Relaxed structures: B2NAs

Hydrostatic pressure was applied to B2NAs. The atoms and the lattice relaxed at each pressure.

B2NAs (P-4m2), relaxed in r2SCAN (VASP):
{"group": "P-4m2", "cell": {"a": 2.991, "c": 4.279}, "sites": [["As", "1b", 0.5, 0.5, 0], ["B", "2g", 0, 0.5, 0.3018], ["N", "1d", 0, 0, 0.5]]}

B2NAs (P-4m2), at 2.5 GPa, relaxed in r2SCAN (VASP):
{"group": "P-4m2", "cell": {"a": 2.978, "c": 4.265}, "sites": [["As", "1b", 0.5, 0.5, 0], ["B", "2g", 0, 0.5, 0.3024], ["N", "1d", 0, 0, 0.5]]}

B2NAs (P-4m2), at 2.5 GPa, relaxed in PBEsol (VASP):
{"group": "P-4m2", "cell": {"a": 2.961, "c": 4.263}, "sites": [["As", "1b", 0.5, 0.5, 0], ["B", "2g", 0, 0.5, 0.3061], ["N", "1d", 0, 0, 0.5]]}

B2NAs (P-4m2), at 5 GPa, relaxed in r2SCAN (VASP):
{"group": "P-4m2", "cell": {"a": 2.966, "c": 4.251}, "sites": [["As", "1b", 0.5, 0.5, 0], ["B", "2g", 0, 0.5, 0.3029], ["N", "1d", 0, 0, 0.5]]}

B2NAs (P-4m2), at 5 GPa, relaxed in PBEsol (VASP):
{"group": "P-4m2", "cell": {"a": 2.949, "c": 4.249}, "sites": [["As", "1b", 0.5, 0.5, 0], ["B", "2g", 0, 0.5, 0.3067], ["N", "1d", 0, 0, 0.5]]}

B2NAs (P-4m2), at 7.5 GPa, relaxed in r2SCAN (VASP):
{"group": "P-4m2", "cell": {"a": 2.955, "c": 4.237}, "sites": [["As", "1b", 0.5, 0.5, 0], ["B", "2g", 0, 0.5, 0.3034], ["N", "1d", 0, 0, 0.5]]}

B2NAs (P-4m2), at 7.5 GPa, relaxed in PBEsol (VASP):
{"group": "P-4m2", "cell": {"a": 2.937, "c": 4.236}, "sites": [["As", "1b", 0.5, 0.5, 0], ["B", "2g", 0, 0.5, 0.3072], ["N", "1d", 0, 0, 0.5]]}
